Relaxed structures: Ge4SSe2Te

Biaxial strain was applied to Ge4SSe2Te in the (001) plane. Positive strain is tensile. Indices refer to the conventional cell of the ordered crystal (Pm). The atoms and the rest of the lattice relaxed, so that the only stress is the imposed one.

Ge4SSe2Te (Pm), +0.75% biaxial strain in the (001) plane, relaxed in rVV10:
{"group": "Pm", "cell": {"a": 4.606, "b": 4.006, "c": 11.301, "beta": 90.64}, "sites": [["Ge", "1a", 0.6352, 0, 0.3826], ["Ge", "1a", 0.8602, 0, 0.869], ["Ge", "1b", 0.0761, 0.5, 0.1315], ["Ge", "1b", 0.3924, 0.5, 0.6319], ["S", "1b", 0.5186, 0.5, 0.8426], ["Se", "1a", 0.016, 0, 0.6467], ["Se", "1b", 0.0066, 0.5, 0.3589], ["Te", "1a", 0.4948, 0, 0.1368]]}

Ge4SSe2Te (Pm), +1.5% biaxial strain in the (001) plane, relaxed in rVV10:
{"group": "Pm", "cell": {"a": 4.64, "b": 4.036, "c": 11.24, "beta": 90.6}, "sites": [["Ge", "1a", 0.6365, 0, 0.3838], ["Ge", "1a", 0.8585, 0, 0.8693], ["Ge", "1b", 0.0775, 0.5, 0.1301], ["Ge", "1b", 0.3915, 0.5, 0.6316], ["S", "1b", 0.5213, 0.5, 0.8426], ["Se", "1a", 0.0192, 0, 0.6467], ["Se", "1b", 0.0033, 0.5, 0.3584], ["Te", "1a", 0.492, 0, 0.1375]]}

Ge4SSe2Te (Pm), +2.25% biaxial strain in the (001) plane, relaxed in rVV10:
{"group": "Pm", "cell": {"a": 4.674, "b": 4.065, "c": 11.188, "beta": 90.61}, "sites": [["Ge", "1a", 0.6375, 0, 0.3847], ["Ge", "1a", 0.8578, 0, 0.8695], ["Ge", "1b", 0.0782, 0.5, 0.1291], ["Ge", "1b", 0.3908, 0.5, 0.6313], ["S", "1b", 0.525, 0.5, 0.8425], ["Se", "1a", 0.0229, 0, 0.647], ["Se", "1b", 0.9995, 0.5, 0.358], ["Te", "1a", 0.4884, 0, 0.1379]]}

Ge4SSe2Te (Pm), +2.25% biaxial strain in the (001) plane, other dimensions held, relaxed in rVV10:
{"group": "Pm", "cell": {"a": 4.674, "b": 4.065, "c": 11.351, "beta": 90.66}, "sites": [["Ge", "1a", 0.6371, 0, 0.3815], ["Ge", "1a", 0.8583, 0, 0.8674], ["Ge", "1b", 0.0785, 0.5, 0.1325], ["Ge", "1b", 0.39, 0.5, 0.6332], ["S", "1b", 0.5241, 0.5, 0.8417], ["Se", "1a", 0.0207, 0, 0.6476], ["Se", "1b", 0.0011, 0.5, 0.3584], ["Te", "1a", 0.4902, 0, 0.1378]]}
